Relaxed structures: BP

Biaxial strain was applied to BP in the (111) plane. Positive strain is tensile. The atoms and the rest of the lattice relaxed, so that the only stress is the imposed one.

BP (F-43m), -1.2% biaxial strain in the (111) plane, relaxed in r2SCAN (VASP):
{"group": "R3m", "cell": {"a": 3.166, "c": 7.866}, "sites": [["B", "3a", 0, 0, 0.9996], ["P", "3a", 0, 0, 0.7504]]}

BP (F-43m), -1.2% biaxial strain in the (111) plane, relaxed in PBEsol (Quantum ESPRESSO):
{"group": "R3m", "cell": {"a": 3.156, "c": 7.845}, "sites": [["B", "3a", 0, 0, 0.9995], ["P", "3a", 0, 0, 0.7505]]}

BP (F-43m), -1.2% biaxial strain in the (111) plane, relaxed in SOGGA (VASP):
{"group": "R3m", "cell": {"a": 3.151, "c": 7.833}, "sites": [["B", "3a", 0, 0, 0.9995], ["P", "3a", 0, 0, 0.7505]]}

BP (F-43m), -1.2% biaxial strain in the (111) plane, relaxed in PBEsol+D3(BJ) (GPAW):
{"group": "R3m", "cell": {"a": 3.138, "c": 7.8}, "sites": [["B", "3a", 0, 0, 0.0005], ["P", "3a", 0, 0, 0.2495]]}

BP (F-43m), -1.2% biaxial strain in the (111) plane, relaxed in r2SCAN+D3(BJ) (GPAW):
{"group": "R3m", "cell": {"a": 3.157, "c": 7.844}, "sites": [["B", "3a", 0, 0, 0.0004], ["P", "3a", 0, 0, 0.2496]]}

BP (F-43m), -2.4% biaxial strain in the (111) plane, relaxed in r2SCAN (VASP):
{"group": "R3m", "cell": {"a": 3.128, "c": 7.884}, "sites": [["B", "3a", 0, 0, 0.0008], ["P", "3a", 0, 0, 0.2492]]}

BP (F-43m), -2.4% biaxial strain in the (111) plane, relaxed in PBEsol (Quantum ESPRESSO):
{"group": "R3m", "cell": {"a": 3.118, "c": 7.866}, "sites": [["B", "3a", 0, 0, 0.001], ["P", "3a", 0, 0, 0.249]]}

BP (F-43m), -2.4% biaxial strain in the (111) plane, relaxed in SOGGA (VASP):
{"group": "R3m", "cell": {"a": 3.113, "c": 7.856}, "sites": [["B", "3a", 0, 0, 0.0011], ["P", "3a", 0, 0, 0.2489]]}

BP (F-43m), -2.4% biaxial strain in the (111) plane, relaxed in PBEsol+D3(BJ) (GPAW):
{"group": "R3m", "cell": {"a": 3.1, "c": 7.822}, "sites": [["B", "3a", 0, 0, 0.0011], ["P", "3a", 0, 0, 0.2489]]}

BP (F-43m), -2.4% biaxial strain in the (111) plane, relaxed in r2SCAN+D3(BJ) (GPAW):
{"group": "R3m", "cell": {"a": 3.119, "c": 7.862}, "sites": [["B", "3a", 0, 0, 0.9991], ["P", "3a", 0, 0, 0.7509]]}

BP (F-43m), -3.6% biaxial strain in the (111) plane, relaxed in r2SCAN (VASP):
{"group": "R3m", "cell": {"a": 3.089, "c": 7.903}, "sites": [["B", "3a", 0, 0, 0.0013], ["P", "3a", 0, 0, 0.2487]]}

BP (F-43m), -3.6% biaxial strain in the (111) plane, relaxed in PBEsol (Quantum ESPRESSO):
{"group": "R3m", "cell": {"a": 3.08, "c": 7.889}, "sites": [["B", "3a", 0, 0, 0.9984], ["P", "3a", 0, 0, 0.7516]]}

BP (F-43m), -3.6% biaxial strain in the (111) plane, relaxed in SOGGA (VASP):
{"group": "R3m", "cell": {"a": 3.074, "c": 7.88}, "sites": [["B", "3a", 0, 0, 0.0017], ["P", "3a", 0, 0, 0.2483]]}

BP (F-43m), -3.6% biaxial strain in the (111) plane, relaxed in PBEsol+D3(BJ) (GPAW):
{"group": "R3m", "cell": {"a": 3.061, "c": 7.845}, "sites": [["B", "3a", 0, 0, 0.0017], ["P", "3a", 0, 0, 0.2483]]}

BP (F-43m), -3.6% biaxial strain in the (111) plane, relaxed in r2SCAN+D3(BJ) (GPAW):
{"group": "R3m", "cell": {"a": 3.081, "c": 7.882}, "sites": [["B", "3a", 0, 0, 0.9986], ["P", "3a", 0, 0, 0.7514]]}

BP (F-43m), -3.6% biaxial strain in the (111) plane, other dimensions held, relaxed in r2SCAN (VASP):
{"group": "R3m", "cell": {"a": 3.089, "c": 7.85}, "sites": [["B", "3a", 0, 0, 0.0011], ["P", "3a", 0, 0, 0.2489]]}

BP (F-43m), -3.6% biaxial strain in the (111) plane, other dimensions held, relaxed in PBEsol (Quantum ESPRESSO):
{"group": "R3m", "cell": {"a": 3.08, "c": 7.825}, "sites": [["B", "3a", 0, 0, 0.9987], ["P", "3a", 0, 0, 0.7513]]}

BP (F-43m), -3.6% biaxial strain in the (111) plane, other dimensions held, relaxed in SOGGA (VASP):
{"group": "R3m", "cell": {"a": 3.074, "c": 7.812}, "sites": [["B", "3a", 0, 0, 0.0014], ["P", "3a", 0, 0, 0.2486]]}

BP (F-43m), -3.6% biaxial strain in the (111) plane, other dimensions held, relaxed in PBEsol+D3(BJ) (GPAW):
{"group": "R3m", "cell": {"a": 3.061, "c": 7.779}, "sites": [["B", "3a", 0, 0, 0.0014], ["P", "3a", 0, 0, 0.2486]]}

BP (F-43m), -3.6% biaxial strain in the (111) plane, other dimensions held, relaxed in r2SCAN+D3(BJ) (GPAW):
{"group": "R3m", "cell": {"a": 3.081, "c": 7.828}, "sites": [["B", "3a", 0, 0, 0.9988], ["P", "3a", 0, 0, 0.7512]]}
